Crystal record: YPo (P63/mmc)

This crystal was derived from ScPo (P63/mmc) by replacing Sc by Y.

Our DFT code relaxed the cell in r2SCAN, with our DFT code's soft PAW datasets, plane waves to 600 eV, Gaussian smearing of 0.1 eV. A copy was also relaxed with the hybrid HSE06 (our DFT code) and PBEsol (our DFT code).

Computing times, on virtual CPUs of a shared AMD EPYC server
Method | k-points | One run
r2SCAN (our DFT code) | 11×11×5 | 46 s on 1 CPU
r2SCAN (VASP) | 11×11×5 | not given
PBEsol (our DFT code) | 11×11×5 | 34 s on 1 CPU
r2SCAN+SOC (our DFT code) | 11×11×5 | 97 s on 1 CPU
HSE06 (our DFT code) | 9×9×4 | 54 s on 8 CPUs
One run is the wall time to compute the 4-atom cell from scratch, at fixed geometry with those k-points, plus any analysis of its bands, orbitals and charges, which differs between methods.

Spin-orbit coupling splits the 6p bands of Po by 2 eV or more, so the gaps, masses and densities of states of a method without it are rough. HSE06 tends to make a metal's bands too wide and its moments too large, so a GGA is often nearer to measurement. The density of states is a broadened average over interpolated bands, and can be 20% or more from the value at the Fermi level itself.

Formation energy (eV/atom): r2SCAN gives −1.126, HSE06 gives −1.154, PBEsol gives −0.977
Volume per atom (Å³): r2SCAN gives 31.96, HSE06 gives 31.54, PBEsol gives 30.64
Bulk modulus (GPa): HSE06 gives 57, PBEsol gives 58
Density of states at E_F (states/eV per atom): r2SCAN gives 0.65, HSE06 gives 0.56, PBEsol gives 0.68
Shear modulus (GPa): HSE06 gives 25, PBEsol gives 25

It has no band gap in r2SCAN, and the states at the Fermi level are mainly Y d. It has none in HSE06 either.

A sample of this composition has been made, with a cell that fits Fm-3m (Inorg. Mater. (USSR) 11:7, OSTI 7361746, 1975).

At 0 K, r2SCAN finds no imaginary vibration at the zone centre, though the machine-learned potential PET-MAD-S 1.6 finds a vibration that is very soft or unstable.

data_YPo
_symmetry_space_group_name_H-M 'P63/mmc'
_symmetry_Int_Tables_number 194
_cell_length_a 4.277
_cell_length_b 4.277
_cell_length_c 8.069
_cell_angle_alpha 90
_cell_angle_beta 90
_cell_angle_gamma 120
loop_
_atom_site_label
_atom_site_fract_x
_atom_site_fract_y
_atom_site_fract_z
Y1 0.3333 0.6667 0.25
Po1 0 0 0